Ho2CoGa6Si4 (R-3m)

The starting structure is that of Tb2AuAl6Si4 (R-3m), with Tb replaced by Ho, Au replaced by Co, and Al replaced by Ga.

Method
VASP relaxed the atoms and the lattice in PBE, with PBE PAW potentials (Si, Co, Ga_d, Ho_3), a 520 eV cutoff, Gaussian smearing of 0.1 eV and 7×7×7 k-points along the computed cell's own vectors. The spins are collinear and spin–orbit coupling is left out, so no moment has an orbital part. An atom's moment is the part within a sphere round it, so the atoms' moments needn't add up to the cell's.

Computing times, on virtual CPUs of a shared server
Method | k-points | Work | Runs | Total CPU time
PBE (VASP) | 7×7×7 | 1 cell of 13 atoms, relaxed | 7 | 17 h
A total includes any relaxation, mostly from another method's geometry, and further runs for band edges, spin states, other properties or references, whose cells and meshes can differ.

The 4f electrons of Ho are frozen in the core, as in Ho³⁺, so no computed moment includes theirs. By Hund's rules the free ion has 10 μB, from spin and orbit together, and a crystal's field can lower that. The PBE formation energy is against the pure elements, each relaxed by the same method, and has no fitted corrections. In a test on known compounds, such values lay typically 0.05 eV per atom from measured enthalpies, and over 0.18 in one case of ten. It doesn't show whether the crystal is stable against other compounds.

Results
Net spin moment of the 13-atom cell, without the 4f electrons of Ho: PBE gives 0.00 μB
Formation energy: PBE gives −0.276 eV/atom
Volume: PBE gives 19.02 Å³ per atom

In PBE the state given has no atom with a moment of 0.1 μB or more, and no gap or one of under 0.1 eV. Its spins started with sizes of 2.5 μB on Co. The crystal was first relaxed from a start with parallel spins, and two other patterns of signs were then tried at that geometry. Both ended with much the same moments as the first. An order that wasn't tried may lie lower. The relaxation kept the symmetry of the atoms and their starting spins. Any distortions of under 0.02 Å were then averaged out.

Structure
The crystal is trigonal (R-3m). Its 13-atom cell in POSCAR format:
Ho2CoGa6Si4
1.0
4.1087 0 0
-2.0543 -3.5582 0
0 2.3722 -16.9156
Si Co Ga Ho
4 1 6 2
Direct
0.266 0.532 0.798
0.8653 0.7307 0.596
0.734 0.468 0.202
0.1347 0.2693 0.404
0 0 0
0.0482 0.0964 0.1446
0.9518 0.9036 0.8554
0.8141 0.6281 0.4422
0.1859 0.3719 0.5578
0.6792 0.3584 0.0376
0.3208 0.6416 0.9624
0.4329 0.8658 0.2987
0.5671 0.1342 0.7013

Spin moments in μB, without the 4f electrons of Ho, in the same order of atoms:
PBE: 0.00 0.00 0.00 0.00 0.00 0.00 0.00 0.00 0.00 0.00 0.00 0.00 0.00